Relaxed structures: CdHg2Zn3Te6

One point defect at a time was put into CdHg2Zn3Te6: Cd-on-Hg antisite (site 2 of 2); Hg interstitial. The perfect cell has 36 atoms. Its lattice was held, and the atoms relaxed.

CdHg2Zn3Te6 (Cm), relaxed in HSE06:
{"group": "Cm", "cell": {"a": 14.881, "b": 4.487, "c": 12.728, "beta": 115.26}, "sites": [["Cd", "2a", 0.1682, 0.5, 0.8349], ["Hg", "2a", 0.4974, 0.5, 0.4947], ["Hg", "2a", 0.4997, 0.5, 0.0057], ["Te", "2a", 0.002, 0.5, 0.3628], ["Te", "2a", 0.1726, 0, 0.7042], ["Te", "2a", 0.1747, 0, 0.219], ["Te", "2a", 0.328, 0.5, 0.5417], ["Te", "2a", 0.3312, 0.5, 0.0553], ["Te", "2a", 0.4913, 0, 0.8656], ["Zn", "2a", 0.1701, 0.5, 0.3342], ["Zn", "2a", 0.3318, 0, 0.6611], ["Zn", "2a", 0.3331, 0, 0.171]]}

A neutral Cd-on-Hg antisite (site 2 of 2) in CdHg2Zn3Te6 (Cm), 36-atom cell, relaxed in HSE06:
36
Lattice="-7.4405 -6.7301 0.0063 -7.4405 6.7301 0.0063 5.4209 0 -11.5155" pbc="T T T"
Te -2.62 -4.487 -9.962
Te -2.617 0.001 -9.961
Te -2.617 4.486 -9.961
Cd 2.024 -2.244 -9.614
Cd -5.416 0.001 -9.608
Cd 2.022 2.243 -9.61
Te -6.19 -2.241 -8.101
Te 1.25 -0.002 -8.108
Te -6.194 2.243 -8.102
Zn -8.791 -2.245 -7.601
Zn -1.351 0.001 -7.607
Zn -8.797 2.243 -7.604
Te -1.944 -2.243 -6.233
Te -9.385 0 -6.227
Te -1.944 2.243 -6.232
Hg -4.721 -2.241 -5.688
Hg -12.161 -0.002 -5.682
Cd -4.727 2.243 -5.696
Te -5.503 -4.487 -4.172
Te -5.505 0.005 -4.171
Te -5.505 4.481 -4.171
Zn -0.72 -2.242 -3.845
Zn -8.16 -0.002 -3.839
Zn -0.717 2.243 -3.847
Te -8.854 -2.244 -2.512
Te -1.413 0 -2.519
Te -8.854 2.243 -2.513
Zn -11.471 -2.243 -1.958
Zn -4.03 -0.001 -1.965
Zn -11.47 2.243 -1.959
Te -4.629 -2.243 -0.633
Te -12.069 0 -0.627
Te -4.628 2.243 -0.632
Hg -7.405 -2.243 -0.058
Hg -14.845 -0.001 -0.052
Hg -7.405 2.243 -0.06

A neutral Cd-on-Hg antisite (site 2 of 2) in CdHg2Zn3Te6 (Cm), 36-atom cell, relaxed in PBEsol:
36
Lattice="-7.3589 -6.6517 0.0099 -7.3589 6.6517 0.0099 5.3672 0 -11.3903" pbc="T T T"
Te -2.584 -4.434 -9.838
Te -2.581 0.001 -9.837
Te -2.581 4.434 -9.837
Cd 2.007 -2.218 -9.509
Cd -5.352 0.001 -9.499
Cd 2.006 2.217 -9.506
Te -6.129 -2.216 -8.01
Te 1.23 -0.001 -8.02
Te -6.127 2.217 -8.006
Zn -8.695 -2.219 -7.505
Zn -1.336 0.002 -7.515
Zn -8.697 2.217 -7.508
Te -1.911 -2.217 -6.164
Te -9.27 0 -6.154
Te -1.917 2.217 -6.161
Hg -4.664 -2.214 -5.621
Hg -12.023 -0.003 -5.611
Cd -4.67 2.217 -5.628
Te -5.451 -4.434 -4.111
Te -5.451 0.01 -4.112
Te -5.451 4.424 -4.112
Zn -0.712 -2.217 -3.802
Zn -8.071 0 -3.792
Zn -0.711 2.217 -3.804
Te -8.76 -2.217 -2.492
Te -1.401 0 -2.502
Te -8.762 2.217 -2.493
Zn -11.34 -2.217 -1.933
Zn -3.981 0 -1.943
Zn -11.341 2.217 -1.933
Te -4.566 -2.217 -0.633
Te -11.925 0 -0.623
Te -4.567 2.217 -0.631
Hg -7.321 -2.217 -0.06
Hg -14.68 -0.001 -0.05
Hg -7.322 2.217 -0.062

A neutral Cd-on-Hg antisite (site 2 of 2) in CdHg2Zn3Te6 (Cm), 36-atom cell, relaxed in r2SCAN:
36
Lattice="-7.4235 -6.7055 0.0139 -7.4235 6.7055 0.0139 5.4203 0 -11.5028" pbc="T T T"
Te -2.599 -4.47 -9.928
Te -2.596 0.001 -9.927
Te -2.596 4.47 -9.927
Cd 2.031 -2.235 -9.601
Cd -5.393 0 -9.587
Cd 2.029 2.235 -9.597
Te -6.179 -2.234 -8.08
Te 1.244 -0.001 -8.094
Te -6.178 2.235 -8.078
Zn -8.763 -2.238 -7.573
Zn -1.34 0.003 -7.587
Zn -8.766 2.235 -7.578
Te -1.921 -2.235 -6.223
Te -9.344 0 -6.209
Te -1.93 2.235 -6.22
Hg -4.697 -2.234 -5.669
Hg -12.12 -0.001 -5.655
Cd -4.709 2.235 -5.677
Te -5.501 -4.47 -4.143
Te -5.5 0.009 -4.145
Te -5.5 4.461 -4.145
Zn -0.718 -2.234 -3.84
Zn -8.142 -0.001 -3.826
Zn -0.718 2.235 -3.842
Te -8.842 -2.235 -2.516
Te -1.418 0 -2.53
Te -8.843 2.235 -2.517
Zn -4.019 0 -1.962
Zn -11.442 -2.235 -1.948
Zn -11.442 2.235 -1.948
Te -4.603 -2.235 -0.638
Te -12.026 0 -0.624
Te -4.603 2.235 -0.636
Hg -7.385 -2.234 -0.061
Hg -7.386 2.235 -0.063
Hg -14.808 -0.001 -0.048

A neutral Hg interstitial in CdHg2Zn3Te6 (Cm), 36-atom cell, relaxed in HSE06:
37
Lattice="-7.4405 -6.7301 0.0063 -7.4405 6.7301 0.0063 5.4209 0 -11.5155" pbc="T T T"
Hg -1.682 -2.243 -11.287
Hg -4.648 -2.243 -11.19
Te -2.62 4.487 -10.048
Te -2.623 -4.589 -9.946
Te -2.623 0.103 -9.946
Cd 2.059 -2.243 -9.668
Cd -5.543 0.057 -9.644
Cd 1.897 2.186 -9.65
Te -6.3 -2.243 -8.113
Te 1.215 -0.043 -8.144
Te -6.226 2.287 -8.137
Zn -1.374 0.023 -7.619
Zn -8.815 2.221 -7.613
Zn -1.435 4.487 -7.646
Te -1.992 -2.243 -6.304
Te -9.441 -0.004 -6.285
Te -2.001 2.247 -6.291
Hg -4.761 -2.243 -5.776
Hg 2.691 0.002 -5.735
Hg -4.749 2.241 -5.729
Te -5.561 -4.478 -4.277
Te -5.561 -0.008 -4.277
Te -5.571 4.487 -4.25
Zn -0.785 -2.243 -3.919
Zn -8.206 -0.03 -3.93
Zn -0.765 2.273 -3.936
Te -8.804 -2.243 -2.619
Te -1.485 0.012 -2.633
Te -8.926 2.232 -2.626
Zn -4.099 -4.492 -2.096
Zn -4.099 0.005 -2.096
Zn -4.033 4.487 -2.111
Te -4.751 2.17 -0.756
Te -4.538 -2.243 -0.726
Te -12.191 0.074 -0.75
Hg -0.058 -0.005 -0.2
Hg -7.499 2.248 -0.194

A neutral Hg interstitial in CdHg2Zn3Te6 (Cm), 36-atom cell, relaxed in PBEsol:
37
Lattice="-7.3589 -6.6517 0.0099 -7.3589 6.6517 0.0099 5.3672 0 -11.3903" pbc="T T T"
Hg -4.65 -2.217 -11.009
Te -2.588 -4.485 -9.853
Te -2.588 0.05 -9.853
Te -2.594 4.434 -9.919
Cd 2.024 -2.217 -9.549
Cd -5.46 0.096 -9.527
Cd 1.899 2.121 -9.537
Te -6.232 -2.217 -8.042
Te 1.198 -0.054 -8.021
Te -6.161 2.271 -8.011
Zn -1.416 4.434 -7.558
Zn -1.367 -4.446 -7.549
Zn -1.367 0.011 -7.549
Te -1.944 -2.217 -6.228
Te -9.318 0 -6.216
Te -1.959 2.217 -6.226
Hg -4.693 -2.217 -5.734
Hg -12.038 -0.013 -5.621
Hg -4.679 2.23 -5.631
Te -5.492 -4.416 -4.216
Te -5.493 -0.018 -4.216
Te -5.49 4.434 -4.131
Zn -0.758 -2.217 -3.868
Zn -8.095 -0.001 -3.891
Zn -0.736 2.218 -3.901
Te -8.71 -2.217 -2.615
Te -1.464 0.009 -2.611
Te -8.823 2.209 -2.601
Zn -4.038 -4.421 -2.07
Zn -4.038 -0.013 -2.07
Zn -3.987 4.434 -1.99
Te -4.472 -2.217 -0.712
Te -12.057 0.101 -0.725
Te -4.698 2.116 -0.735
Hg -0.075 0.011 -0.175
Hg -7.434 2.206 -0.165
Hg -7.134 -2.217 -0.079

A neutral Hg interstitial in CdHg2Zn3Te6 (Cm), 36-atom cell, relaxed in r2SCAN:
37
Lattice="-7.4235 -6.7055 0.0139 -7.4235 6.7055 0.0139 5.4203 0 -11.5028" pbc="T T T"
Hg -4.571 -2.235 -11.19
Hg -1.6 -2.235 -11.098
Te -2.594 4.47 -10.021
Te -2.599 -4.61 -9.892
Te -2.599 0.14 -9.892
Cd 2.07 -2.235 -9.658
Cd 1.904 2.207 -9.655
Cd -5.52 0.029 -9.641
Te -6.29 -2.235 -8.087
Te 1.219 -0.031 -8.145
Te -6.205 2.267 -8.131
Zn -1.346 0.035 -7.588
Zn -8.77 2.201 -7.574
Zn -1.426 4.47 -7.628
Te -1.961 -2.235 -6.304
Te -9.408 -0.009 -6.266
Te -1.984 2.244 -6.279
Hg -4.724 -2.235 -5.757
Hg 2.687 -0.003 -5.726
Hg -4.736 2.238 -5.712
Te -5.566 -4.461 -4.256
Te -5.566 -0.01 -4.256
Te -5.574 4.47 -4.216
Zn -0.788 -2.235 -3.92
Zn -8.197 -0.041 -3.921
Zn -0.774 2.277 -3.935
Te -1.509 0.014 -2.661
Te -8.793 -2.235 -2.62
Te -8.933 2.221 -2.648
Zn -4.105 -4.476 -2.094
Zn -4.105 0.005 -2.094
Zn -4.009 4.47 -2.104
Te -12.16 0.069 -0.753
Te -4.737 2.166 -0.767
Te -4.521 -2.235 -0.731
Hg -0.073 -0.014 -0.241
Hg -7.496 2.25 -0.227
